Relaxed structures: Al2SeS

In Al2SeS, one Al atom in 14 (next to 1 Al and 3 Se) was replaced by Ge or Pb. All runs used one cell of 28 atoms, in which the atoms and the lattice relaxed.

Ge substituting for Al (next to 1 Al and 3 Se) in Al2SeS (R3m), 1 in 14, relaxed in PBE+D3(BJ) (VASP):
{"group": "R3", "cell": {"a": 9.57, "c": 23.912}, "sites": [["Al", "3a", 0, 0, 0.6314], ["Al", "9b", 0.0416, 0.2337, 0.1867], ["Al", "9b", 0.0417, 0.2339, 0.2932], ["Al", "9b", 0.149, 0.7167, 0.6264], ["Al", "9b", 0.1503, 0.7166, 0.5199], ["Ge", "3a", 0, 0, 0.5261], ["S", "3a", 0, 0, 0.3382], ["S", "9b", 0.0505, 0.2387, 0.0048], ["S", "9b", 0.1413, 0.7152, 0.3348], ["Se", "3a", 0, 0, 0.1332], ["Se", "9b", 0.051, 0.2396, 0.7996], ["Se", "9b", 0.1453, 0.7137, 0.1376]]}

Pb substituting for Al (next to 1 Al and 3 Se) in Al2SeS (R3m), 1 in 14, relaxed in PBE+D3(BJ) (VASP):
{"group": "R3", "cell": {"a": 9.643, "c": 24.002}, "sites": [["Al", "3a", 0, 0, 0.3642], ["Al", "9b", 0.0433, 0.2359, 0.006], ["Al", "9b", 0.0475, 0.2372, 0.8992], ["Al", "9b", 0.1407, 0.7118, 0.2327], ["Al", "9b", 0.146, 0.7159, 0.3393], ["Pb", "3a", 0, 0, 0.2491], ["S", "3a", 0, 0, 0.0494], ["S", "9b", 0.0485, 0.2377, 0.7164], ["S", "9b", 0.1353, 0.717, 0.053], ["Se", "3a", 0, 0, 0.8485], ["Se", "9b", 0.045, 0.2371, 0.5157], ["Se", "9b", 0.1374, 0.7164, 0.8466]]}
